Relaxed structures: Cu2ZnSiS4

In Cu2ZnSiS4, one Zn atom in 4 was replaced by Cr, Pt or Pb. All runs used one cell of 32 atoms, in which the atoms and the lattice relaxed.

Cr substituting for Zn in Cu2ZnSiS4 (Pmn21), 1 in 4, spin-polarized, relaxed in r2SCAN:
32
Lattice="0 6.3304 6.1177 0 -6.3608 6.1495 7.4033 -0.0152 6.1336" pbc="T T T"
Zn 0 -2.239 3.113
Cu 1.823 1.119 3.06
S 1.912 -1.064 3.829
S 0 2.063 4.061
Cu 1.864 -1.114 6.104
Cu 5.571 -1.101 6.128
Si 0 -4.238 6.178
Si 0 2.068 6.201
Zn 3.707 2.183 6.154
S 0 -2.212 6.824
S 1.74 -5.281 6.924
S 1.757 1.041 6.912
S 5.664 1.065 6.908
S 0 4.094 6.887
S 3.713 -2.038 7.096
Si 3.761 -2.13 9.242
Cu 1.859 1.009 9.188
Cu 5.581 1.104 9.193
Si 3.642 4.216 9.227
Cr 0 -2.127 9.264
S 3.683 2.193 9.938
S 3.72 -4.152 9.954
S 2.041 -1.122 10.001
S 5.492 -1.079 9.963
S 5.362 5.224 9.985
S 0 1.957 10.146
Cu 5.54 -1.129 12.238
Cu 1.832 -1.116 12.262
Zn 3.697 2.168 12.288
S 5.646 1.026 13.045
S 3.69 -2.054 13.229
Cu 5.544 0.994 15.322

Cr substituting for Zn in Cu2ZnSiS4 (Pmn21), 1 in 4, spin-polarized, relaxed in PBEsol:
32
Lattice="0 6.2625 6.0719 0 -6.2997 6.1107 7.3502 -0.0186 6.0913" pbc="T T T"
Cu 1.805 1.119 3.039
Zn 0 -2.21 3.095
S 1.892 -1.032 3.814
S 0 2.053 4.014
Si 0 -4.195 6.145
Cu 1.849 -1.108 6.061
Cu 5.533 -1.097 6.081
Zn 3.68 2.155 6.108
Si 0 2.044 6.163
S 0 -2.161 6.796
S 0 4.076 6.841
S 1.74 -5.245 6.89
S 1.758 1.014 6.878
S 5.611 1.036 6.871
S 3.686 -2.008 7.027
Cu 1.84 0.985 9.131
Cu 5.545 1.1 9.13
Cr 0 -2.131 9.173
Si 3.728 -2.113 9.179
Si 3.622 4.169 9.16
S 3.696 -4.144 9.886
S 1.984 -1.127 9.933
S 5.458 -1.05 9.906
S 3.654 2.138 9.866
S 5.367 5.154 9.913
S 0 1.928 10.062
Cu 1.817 -1.115 12.173
Cu 5.501 -1.127 12.153
Zn 3.671 2.137 12.199
S 5.592 0.996 12.969
S 3.664 -2.026 13.118
Cu 5.51 0.966 15.223

Cr substituting for Zn in Cu2ZnSiS4 (Pmn21), 1 in 4, spin-polarized, relaxed in r2SCAN+rVV10:
32
Lattice="0 6.3006 6.1015 0 -6.3286 6.1307 7.3755 -0.014 6.1161" pbc="T T T"
Cu 1.815 1.117 3.05
Zn 0 -2.228 3.104
S 1.9 -1.054 3.819
S 0 2.061 4.045
Cu 1.857 -1.109 6.083
Cu 5.551 -1.096 6.11
Zn 3.693 2.171 6.136
Si 0 -4.217 6.161
Si 0 2.06 6.183
S 0 -2.196 6.809
S 1.737 -5.257 6.907
S 1.754 1.034 6.893
S 5.639 1.058 6.892
S 0 4.082 6.872
S 3.699 -2.026 7.073
Cr 0 -2.102 9.239
Si 3.75 -2.119 9.215
Cu 1.85 1.003 9.158
Cu 5.561 1.103 9.166
Si 3.626 4.196 9.201
S 3.707 -4.138 9.926
S 5.476 -1.068 9.936
S 3.668 2.177 9.911
S 2.034 -1.113 9.977
S 5.342 5.202 9.963
S 0 1.946 10.116
Cu 1.825 -1.11 12.226
Cu 5.519 -1.123 12.199
Zn 3.682 2.157 12.252
S 5.622 1.02 13.009
S 3.677 -2.04 13.189
Cu 5.525 0.989 15.274

Pt substituting for Zn in Cu2ZnSiS4 (Pmn21), 1 in 4, relaxed in r2SCAN:
32
Lattice="0 6.2425 6.0836 0 -6.3811 6.2264 7.372 -0.0693 6.155" pbc="T T T"
Cu 1.764 1.122 3.054
Zn 0 -2.227 3.168
S 1.942 -1.059 3.848
S 0 1.956 4.189
Cu 1.882 -1.123 6.109
Cu 5.557 -1.14 6.106
Zn 3.681 2.134 6.15
Si 0 -4.211 6.249
Si 0 2.003 6.313
S 0 -2.131 6.822
S 5.642 1.024 6.916
S 0 4.048 6.908
S 1.73 -5.287 6.987
S 1.77 0.994 6.996
S 3.705 -2.062 7.135
Pt 0 -2.584 9.09
Cu 5.608 1.053 9.209
Si 3.677 4.12 9.217
Si 3.695 -2.192 9.288
Cu 1.862 0.87 9.272
S 5.464 5.027 9.922
S 3.702 -4.218 10.027
S 1.908 -1.284 9.993
S 5.43 -1.129 10.003
S 3.67 2.094 9.956
S 0 1.886 10.185
Cu 1.815 -1.21 12.261
Cu 5.49 -1.193 12.264
Zn 3.691 2.064 12.305
S 5.602 0.925 13.151
S 3.667 -2.131 13.29
Cu 5.51 0.8 15.427

Pt substituting for Zn in Cu2ZnSiS4 (Pmn21), 1 in 4, relaxed in PBEsol:
32
Lattice="0 6.1909 6.0393 0 -6.326 6.1786 7.3241 -0.0675 6.1089" pbc="T T T"
Cu 1.769 1.12 3.029
Zn 0 -2.208 3.142
S 1.921 -1.032 3.822
S 0 1.918 4.134
Cu 1.872 -1.11 6.058
Cu 5.519 -1.139 6.066
Zn 3.66 2.114 6.106
Si 0 -4.171 6.214
Si 0 1.983 6.263
S 0 -2.087 6.771
S 1.732 -5.262 6.943
S 5.592 0.996 6.873
S 0 4.037 6.851
S 1.773 0.975 6.955
S 3.677 -2.031 7.06
Pt 0 -2.553 9.019
Cu 5.555 1.053 9.138
Si 3.662 4.09 9.15
Si 3.662 -2.168 9.22
Cu 1.845 0.871 9.208
S 1.866 -1.264 9.927
S 5.403 -1.1 9.931
S 3.645 2.057 9.883
S 5.459 4.995 9.858
S 3.679 -4.201 9.953
S 0 1.86 10.095
Cu 1.805 -1.207 12.175
Cu 5.452 -1.177 12.167
Zn 3.664 2.046 12.215
S 5.551 0.907 13.064
S 3.647 -2.098 13.169
Cu 5.479 0.803 15.316

Pt substituting for Zn in Cu2ZnSiS4 (Pmn21), 1 in 4, relaxed in r2SCAN+rVV10:
32
Lattice="0 6.2117 6.0664 0 -6.3515 6.2107 7.3395 -0.0699 6.1386" pbc="T T T"
Cu 1.755 1.12 3.039
Zn 0 -2.213 3.162
S 1.932 -1.048 3.839
S 0 1.939 4.183
Cu 1.878 -1.117 6.088
Cu 5.534 -1.137 6.087
Zn 3.663 2.121 6.131
Si 0 -4.189 6.232
Si 0 1.993 6.303
S 0 -2.114 6.803
S 5.613 1.016 6.897
S 0 4.035 6.893
S 1.726 -5.266 6.97
S 1.767 0.986 6.983
S 3.689 -2.05 7.115
Pt 0 -2.583 9.061
Cu 1.853 0.862 9.248
Cu 5.584 1.05 9.177
Si 3.663 4.098 9.192
Si 3.677 -2.183 9.264
S 3.654 2.077 9.931
S 5.449 5.001 9.897
S 3.685 -4.205 10.003
S 1.89 -1.28 9.969
S 5.407 -1.118 9.977
S 0 1.874 10.155
Cu 1.806 -1.207 12.225
Cu 5.462 -1.187 12.227
Zn 3.676 2.051 12.27
S 5.572 0.916 13.122
S 3.65 -2.12 13.253
Cu 5.487 0.793 15.387

Pb substituting for Zn in Cu2ZnSiS4 (Pmn21), 1 in 4, relaxed in r2SCAN:
32
Lattice="0 6.4157 6.1888 0 -6.3481 6.1184 7.5657 0.0338 6.1536" pbc="T T T"
Zn 0 -2.321 3.049
Cu 1.896 1.139 3.073
S 1.861 -1.103 3.78
S 0 1.944 4.071
Si 0 -4.318 6.084
Cu 1.906 -1.087 6.096
Si 0 2.071 6.196
Zn 3.8 2.237 6.214
Cu 5.663 -1.1 6.257
S 0 -2.269 6.576
S 1.765 -5.273 6.904
S 1.79 1.075 6.922
S 5.8 1.109 6.939
S 0 4.124 6.862
S 3.75 -2.016 7.147
Cu 1.973 1.192 9.18
Cu 5.67 1.173 9.227
Si 3.9 -2.031 9.303
Pb 0 -1.778 9.29
Si 3.666 4.351 9.338
S 5.705 -1.069 9.934
S 3.758 -4.059 9.977
S 3.808 2.323 10.012
S 0 1.912 10.117
S 2.451 -0.81 10.211
S 5.115 5.572 10.246
Cu 5.66 -1.053 12.25
Cu 1.903 -1.066 12.411
Zn 3.766 2.271 12.368
S 5.776 1.109 13.076
S 3.816 -1.983 13.301
Cu 5.593 1.226 15.334

Pb substituting for Zn in Cu2ZnSiS4 (Pmn21), 1 in 4, relaxed in PBEsol:
32
Lattice="0 6.3525 6.1388 0 -6.2923 6.0759 7.5205 0.0301 6.1074" pbc="T T T"
Zn 0 -2.291 3.031
Cu 1.888 1.127 3.053
S 1.847 -1.077 3.765
S 0 1.91 4.018
Si 0 -4.281 6.046
Cu 1.898 -1.087 6.052
Si 0 2.046 6.148
Cu 5.635 -1.095 6.214
Zn 3.777 2.206 6.159
S 0 -2.225 6.535
S 0 4.105 6.812
S 1.768 -5.24 6.867
S 1.793 1.047 6.873
S 5.753 1.082 6.898
S 3.73 -1.993 7.068
Cu 1.948 1.178 9.108
Si 3.873 -2.02 9.231
Pb 0 -1.758 9.237
Cu 5.632 1.157 9.16
Si 3.648 4.303 9.262
S 3.737 -4.056 9.894
S 5.674 -1.047 9.873
S 3.784 2.267 9.926
S 0 1.887 10.024
S 2.432 -0.787 10.15
S 5.088 5.535 10.182
Cu 5.622 -1.057 12.159
Cu 1.885 -1.065 12.322
Zn 3.744 2.236 12.267
S 5.727 1.077 12.981
S 3.79 -1.963 13.176
Cu 5.572 1.208 15.215

Pb substituting for Zn in Cu2ZnSiS4 (Pmn21), 1 in 4, relaxed in r2SCAN+rVV10:
32
Lattice="0 6.3853 6.1723 0 -6.3095 6.0933 7.5369 0.0379 6.1328" pbc="T T T"
Zn 0 -2.314 3.037
Cu 1.886 1.14 3.066
S 1.847 -1.092 3.766
S 0 1.959 4.048
Si 0 -4.298 6.063
Cu 1.899 -1.08 6.07
Cu 5.643 -1.097 6.238
Si 0 2.066 6.17
Zn 3.788 2.223 6.197
S 0 -2.251 6.552
S 0 4.11 6.846
S 1.762 -5.247 6.883
S 1.785 1.069 6.897
S 5.775 1.1 6.922
S 3.732 -2.001 7.12
Cu 1.967 1.195 9.144
Pb 0 -1.722 9.249
Cu 5.65 1.178 9.199
Si 3.887 -2.014 9.271
Si 3.65 4.334 9.311
S 3.742 -4.037 9.943
S 5.69 -1.054 9.899
S 3.795 2.31 9.983
S 0 1.896 10.083
S 2.447 -0.793 10.185
S 5.09 5.555 10.225
Cu 5.637 -1.042 12.203
Zn 3.749 2.261 12.33
Cu 1.894 -1.059 12.371
S 5.751 1.107 13.03
S 3.805 -1.964 13.253
Cu 5.57 1.233 15.277
